Relaxed structures: Bi2Se2Te

Sheets with different numbers of (0001) layers were taken from layered Bi2Se2Te, stacked as in the bulk. Each sheet stands free in vacuum, and its atoms and in-plane lattice relaxed.

Bi2Se2Te (R-3m), relaxed in PBE+D3(BJ) (VASP):
{"group": "R-3m", "cell": {"a": 4.234, "c": 28.914}, "sites": [["Bi", "6c", 0, 0, 0.4062], ["Se", "6c", 0, 0, 0.2078], ["Te", "3a", 0, 0, 0]]}

A sheet of Bi2Se2Te (R-3m), 3 layers, relaxed in PBE+D3(BJ) (VASP):
15
Lattice="4.2219 0 0 -2.111 3.6563 0 0 0 39.458" pbc="T T F"
Se 2.111 1.219 6.398
Bi 0 2.438 7.92
Te 0 0 10.044
Bi 2.111 1.219 12.154
Se 0 2.438 13.686
Se 0 0 16.086
Bi 2.111 1.219 17.615
Te 0 2.438 19.729
Bi 0 0 21.843
Se 2.111 1.219 23.372
Se 0 2.438 25.772
Bi 0 0 27.304
Te 2.111 1.219 29.414
Bi 0 2.438 31.538
Se 0 0 33.06
